Relaxed structures: In3Al2As4Sb

Films of In3Al2As4Sb with (11-20) faces were cut to different thicknesses. Each has the bulk's composition, and bare surfaces. Indices refer to the conventional cell of the ordered crystal (R3m). The in-plane lattice was held at the bulk's, and all atoms relaxed.

The (11-20) surface of In3Al2As4Sb (R3m), 4.3 Å film, relaxed in PBE (VASP):
20
Lattice="17.8616 0 0 -1.0367 7.381 0 0 0 15.1516" pbc="T T F"
Sb 10.231 5.028 5.937
As -0.312 3.54 6.176
As 2.918 6.545 6.216
As 14.261 0.561 6.441
As 6.844 1.93 6.431
In 2.033 4.254 7.225
Al 12.482 5.721 7.247
In 16.655 1.321 7.329
In 9.235 2.73 7.299
Al 5.052 7.12 7.301
In 16.137 5.011 7.823
In 2.551 0.564 7.926
Al 13 2.031 7.905
Al 5.571 3.43 7.85
In 8.716 6.42 7.852
As 13.742 4.252 8.71
As 6.326 5.62 8.721
As 3.437 2.855 8.935
As -0.831 7.23 8.976
Sb 10.75 1.338 9.215

The (11-20) surface of In3Al2As4Sb (R3m), 6.5 Å film, relaxed in PBE (VASP):
30
Lattice="17.8616 0 0 -1.0367 7.381 0 0 0 17.3033" pbc="T T F"
Sb 10.065 5.305 6.001
As 17.328 3.745 6.203
As 2.809 6.715 6.221
As 14.142 0.667 6.43
As 6.582 2.141 6.427
In 9.155 2.732 6.751
In 2.007 4.259 6.827
In 16.698 1.262 6.88
Al 12.526 5.711 7.025
Al 5.07 7.171 7.052
In 2.953 0.204 8.652
Sb 10.741 1.354 8.652
Al 13.435 1.62 8.652
As 3.381 2.859 8.652
Al 5.88 3.1 8.652
As 13.734 4.22 8.652
In 16.466 4.595 8.652
As 6.304 5.675 8.652
In 9.037 5.984 8.652
As -0.774 7.224 8.652
Al 12.526 5.711 10.278
Al 5.07 7.171 10.251
In 16.698 1.262 10.424
In 2.007 4.259 10.476
In 9.155 2.732 10.552
As 14.142 0.667 10.874
As 6.582 2.141 10.876
As 17.328 3.745 11.1
As 2.809 6.715 11.082
Sb 10.065 5.305 11.302

The (11-20) surface of In3Al2As4Sb (R3m), 8.6 Å film, relaxed in PBE (VASP):
40
Lattice="17.8616 0 0 -1.0367 7.381 0 0 0 19.4549" pbc="T T F"
Sb 10.119 5.26 5.826
As -0.474 3.715 6.145
As 2.788 6.712 6.185
As 14.093 0.69 6.512
As 6.604 2.139 6.486
In 9.156 2.811 6.87
In 16.624 1.332 7.031
In 2.008 4.293 6.957
Al 12.446 5.746 7.134
Al 4.986 7.205 7.172
In 8.902 6.111 8.297
In 16.402 4.689 8.448
In 2.806 0.29 8.48
Al 13.346 1.728 8.645
Al 5.861 3.178 8.621
As 3.379 2.89 8.738
As 13.717 4.286 8.699
As 6.246 5.73 8.707
As -0.879 7.285 8.747
Sb 10.669 1.408 8.774
As 6.764 2.039 10.748
As -0.36 3.595 10.708
Sb 10.15 5.098 10.681
As 2.86 6.581 10.717
As 14.236 0.596 10.756
Al 12.828 5.419 10.81
Al 5.343 6.868 10.834
In 16.92 0.999 11.006
In 2.288 3.981 10.975
In 9.421 2.42 11.158
Al 12.964 2.056 12.321
Al 5.505 3.515 12.283
In 16.106 5.022 12.424
In 2.526 0.603 12.498
In 8.638 6.501 12.585
As 13.574 4.381 12.943
As 6.085 5.83 12.969
As 0.044 0.025 13.31
As 3.306 3.022 13.269
Sb 10.638 1.569 13.629
